Computed properties of InGa4P2As3 (Imm2)

The starting structure is that of GaAs (F-43m), with 2/5 of the As replaced by P and 1/5 of the Ga replaced by In in one ordered arrangement.

How was it computed?
Structure relaxed by HSE06 in the program VASP. Relaxed separately: r2SCAN (VASP) and the machine-learned potential PET-OMAD-S.

Computing times, on virtual CPUs of a shared Intel Xeon server
Method | k-points | One run
HSE06 (VASP) | 3×3×3 | 6.8 min on 8 CPUs
r2SCAN (VASP) | 7×7×7 | 3.7 min on 4 CPUs
r2SCAN+rVV10 (VASP) | 7×7×7 | 9.7 min on 2 CPUs
TASK (VASP) | 7×7×7 | 31 min on 2 CPUs
MN12-SX (VASP) | 4×4×4 | 11 min on 16 CPUs
PET-OMAD-S | n/a | under 1 s on 1 CPU
One run is the wall time to compute the 10-atom cell from scratch, at fixed geometry with those k-points, plus any analysis of its bands, orbitals and charges, which differs between methods. Semilocal runs correct the energies, forces and stresses of HSE06 (VASP) for a coarse k-mesh, and a single run's time leaves them out.

The formation energy's elemental references include orthorhombic P. The HSE06 k-mesh is coarse, which can put its gap about 0.1 eV off.

Where are the atoms?
The crystal is orthorhombic (Imm2). Its primitive cell in POSCAR format:
InGa4P2As3
1.0
0 4.0119 0
4.0031 0 0
-2.0015 2.0059 -14.2304
P Ga As In
2 4 3 1
Direct
0.2416 0.2584 0.5168
0.6491 0.8509 0.7018
0.0029 0.9971 0.9942
0.403 0.597 0.194
0.1955 0.8045 0.6089
0.6026 0.3974 0.7948
0.8537 0.6463 0.2926
0.0528 0.4472 0.8945
0.453 0.047 0.0939
0.7958 0.2042 0.4084

What does the calculation predict?
Band gap (eV): HSE06 gives 1.46, r2SCAN gives 1.02
Formation energy (eV/atom): HSE06 gives −0.439, r2SCAN gives −0.441, PET-OMAD-S gives −0.301
Volume per atom (Å³): HSE06 gives 22.85, r2SCAN gives 22.78, PET-OMAD-S gives 22.66
Bulk modulus (GPa): PET-OMAD-S gives 67
Harmonic-mean electron mass (m_e): r2SCAN gives 0.070

In HSE06 the gap is direct; the valence edge is mainly As p; the conduction edge is mainly Ga s and As s. Local-orbital LDA in the program SIESTA disagrees on the band gap, giving 0.46 eV. PBEsol in the program VASP disagrees on the band gap, giving 0.53 eV.

What is known of its stability?
At 0 K, PET-OMAD-S finds no imaginary vibration in a supercell of 40 atoms.